Na2Mg2SbAs (Pmma)

This crystal was built from NaMgAs (P4/nmm) by making a 1 + 1 superlattice of As and Sb (110) planes.

We optimised the atoms and lattice with plane-wave PBEsol in VASP, keeping the symmetry. We then ran the hybrid PBEsol0 (VASP) and r2SCAN (VASP) on the result. For comparison we relaxed it with the machine-learned potential PET-MAD-S 1.6.

Computing times, on virtual CPUs of a shared server
Method | k-points | One run
PBEsol (VASP) | 4×4×4 | 1.9 min on 1 CPU
r2SCAN (VASP) | 4×4×4 | 6.6 min on 1 CPU
PBEsol0 (VASP) | 3×3×2 | 12 min on 1 CPU
PET-MAD-S 1.6 | n/a | under 1 s on 1 CPU
One run is the wall time to compute the 12-atom cell from scratch, at fixed geometry with those k-points, plus any analysis of its bands, orbitals and charges, which differs between methods.

The crystal is orthorhombic (Pmma). Its primitive cell in fractional coordinates:
a, b, c = 6.375, 6.35, 7.385 Å; α, β, γ = 90°, 90°, 90°
Na 0.75 0.75 0.3463
Na 0.25 0.25 0.3781
Na 0.25 0.75 0.6537
Na 0.75 0.25 0.6219
Mg 0.5 0.0104 0
Mg 0 0.4896 0
Mg 0 0.0104 0
Mg 0.5 0.4896 0
Sb 0.75 0.75 0.7641
Sb 0.25 0.75 0.2359
As 0.25 0.25 0.7911
As 0.75 0.25 0.2089

Band gap (eV): PBEsol gives 1.00, PBEsol0 gives 2.31, r2SCAN gives 1.60
Formation energy (eV/atom): PBEsol gives −0.559, PET-MAD-S 1.6 gives −0.724
Volume per atom (Å³): PBEsol gives 24.91, PET-MAD-S 1.6 gives 25.00
Bulk modulus (GPa): PET-MAD-S 1.6 gives 29
Harmonic-mean electron mass (m_e): PBEsol gives 0.141

In PBEsol the gap is direct in this ordered cell; the valence edge is mainly Sb p and As p.

At 0 K, PET-MAD-S 1.6 finds a vibration that is very soft or unstable.